Relaxed structures: LiAg3H4F8

Hydrostatic pressure was applied to LiAg3H4F8. The atoms and the lattice relaxed at each pressure.

LiAg3H4F8 (R-3m), at 1.5 GPa, relaxed in PBEsol (VASP):
{"group": "R-3m", "cell": {"a": 6.973, "c": 13.626}, "sites": [["Ag", "9e", 0, 0.5, 0], ["F", "6c", 0, 0, 0.4175], ["F", "18h", 0.0473, 0.5237, 0.5815], ["H", "3b", 0, 0, 0.5], ["H", "9d", 0, 0.5, 0.5], ["Li", "3a", 0, 0, 0]]}

LiAg3H4F8 (R-3m), at 3 GPa, relaxed in PBEsol (VASP) (doubtful):
{"group": "R-3m", "cell": {"a": 6.865, "c": 13.649}, "sites": [["Ag", "9e", 0, 0.5, 0], ["F", "6c", 0, 0, 0.418], ["F", "18h", 0.0499, 0.525, 0.581], ["H", "3b", 0, 0, 0.5], ["H", "9d", 0, 0.5, 0.5], ["Li", "3a", 0, 0, 0]]}

LiAg3H4F8 (R-3m), at 6 GPa, relaxed in PBEsol (VASP) (doubtful):
{"group": "R-3m", "cell": {"a": 6.653, "c": 13.806}, "sites": [["Ag", "9e", 0, 0.5, 0], ["F", "6c", 0, 0, 0.4198], ["F", "18h", 0.0537, 0.5269, 0.5795], ["H", "3b", 0, 0, 0.5], ["H", "9d", 0, 0.5, 0.5], ["Li", "3a", 0, 0, 0]]}
